Relaxed structures: Pt2AgGa2

Films of Pt2AgGa2 were cut with (100) or (101) faces. Each has the bulk's composition, and bare surfaces. Indices refer to the conventional cell of the ordered crystal (P4/mbm). The in-plane lattice was held at the bulk's, and all atoms relaxed.

Pt2AgGa2 (P4/mbm), relaxed in PBEsol:
{"group": "P4/mbm", "cell": {"a": 7.419, "c": 2.814}, "sites": [["Ag", "2a", 0, 0, 0], ["Ga", "4h", 0.1565, 0.3435, 0.5], ["Pt", "4g", 0.142, 0.642, 0]]}

The (100) surface of Pt2AgGa2 (P4/mbm), 11.1 Å film, relaxed in r2SCAN:
15
Lattice="7.4757 0 0 0 2.8188 0 0 0 22.7395" pbc="T T F"
Ga 0.993 1.409 6.496
Pt 6.29 0 6.636
Ag 3.474 0 6.788
Ga 6.189 1.409 8.714
Pt 1.059 0 8.76
Ga 2.652 1.409 10.123
Pt 4.821 0 10.344
Ag 0 0 11.37
Pt 2.655 0 12.396
Ga 4.823 1.409 12.617
Pt 6.417 0 13.98
Ga 1.287 1.409 14.026
Ag 4.002 0 15.951
Pt 1.186 0 16.104
Ga 6.482 1.409 16.243

The (100) surface of Pt2AgGa2 (P4/mbm), 11.1 Å film, relaxed in PBEsol:
15
Lattice="7.4193 0 0 0 2.8143 0 0 0 22.7395" pbc="T T F"
Ga 1.067 1.407 6.515
Pt 6.313 0 6.655
Ag 3.55 0 7.23
Ga 6.159 1.407 8.727
Pt 1.048 0 8.782
Ga 2.586 1.407 10.182
Pt 4.763 0 10.318
Ag 0 0 11.37
Pt 2.656 0 12.421
Ga 4.833 1.407 12.558
Pt 6.372 0 13.958
Ga 1.26 1.407 14.013
Ag 3.869 0 15.51
Pt 1.106 0 16.084
Ga 6.352 1.407 16.224

The (101) surface of Pt2AgGa2 (P4/mbm), 10.5 Å film, relaxed in r2SCAN:
40
Lattice="7.4757 0 0 0 7.9895 0 0 0 23.0274" pbc="T T F"
Ga 2.594 6.223 6.609
Pt 6.509 2.485 6.926
Ag 3.903 3.568 6.996
Ga 4.874 0.686 7.294
Ga 1.444 1.94 7.312
Pt 1.179 4.397 7.331
Ag 7.466 7.14 7.679
Pt 4.765 6.217 7.88
Pt 2.611 0.093 8.402
Ga 6.405 4.462 8.417
Ga 2.555 5.375 9.177
Pt 6.354 1.406 9.353
Ag 3.662 2.466 9.668
Pt 0.95 3.519 9.988
Ga 4.791 7.595 10.022
Ga 1.176 0.98 10.302
Pt 4.779 5 10.454
Ag 7.396 6.136 10.593
Pt 2.577 7.025 11.105
Ga 6.242 3.092 11.225
Ga 2.504 4.376 11.802
Pt 6.315 0.443 11.923
Ag 3.658 1.332 12.435
Pt 1.042 2.468 12.573
Ga 4.914 6.488 12.726
Pt 4.687 3.949 13.04
Ga 1.053 7.862 13.006
Ag 7.4 5.002 13.359
Pt 2.616 6.062 13.675
Ga 6.293 2.093 13.85
Ga 2.668 3.006 14.61
Pt 6.349 7.375 14.626
Pt 1.027 1.251 15.147
Ag 3.728 0.328 15.349
Pt 4.916 3.071 15.697
Ga 5.182 5.528 15.715
Ga 1.136 6.782 15.734
Ag 0.165 3.9 16.031
Pt 2.771 4.983 16.102
Ga 6.331 1.245 16.418

The (101) surface of Pt2AgGa2 (P4/mbm), 10.5 Å film, relaxed in PBEsol:
40
Lattice="7.4193 0 0 0 7.9351 0 0 0 23.0274" pbc="T T F"
Ga 2.565 6.201 6.605
Pt 6.389 2.599 6.873
Ag 3.813 3.589 7.068
Ga 4.767 0.797 7.293
Pt 1.126 4.4 7.345
Ga 1.301 1.928 7.524
Ag 0.007 7.074 7.787
Pt 4.74 6.236 7.866
Pt 2.589 0.076 8.477
Ga 6.337 4.456 8.485
Ga 2.541 5.354 9.175
Pt 6.387 1.431 9.273
Ag 3.682 2.444 9.695
Pt 0.988 3.473 9.982
Ga 4.792 7.599 9.99
Ga 1.192 0.934 10.388
Pt 4.754 4.988 10.452
Ag 7.391 6.072 10.624
Ga 6.206 3.073 11.203
Pt 2.627 6.941 11.171
Ga 2.496 4.344 11.824
Pt 6.337 0.476 11.857
Ag 3.681 1.345 12.404
Pt 1.044 2.429 12.575
Ga 4.901 6.483 12.639
Pt 4.698 3.944 13.045
Ga 1.082 7.753 13.037
Ag 7.392 4.973 13.333
Pt 2.677 5.986 13.754
Ga 6.251 2.063 13.853
Ga 2.627 2.961 14.543
Pt 6.298 7.341 14.55
Ag 3.716 0.343 15.24
Pt 1.03 1.181 15.162
Ga 5.011 5.489 15.504
Pt 4.836 3.017 15.683
Ga 1.057 6.62 15.735
Ag 0.103 3.828 15.959
Pt 2.679 4.818 16.154
Ga 6.275 1.216 16.422
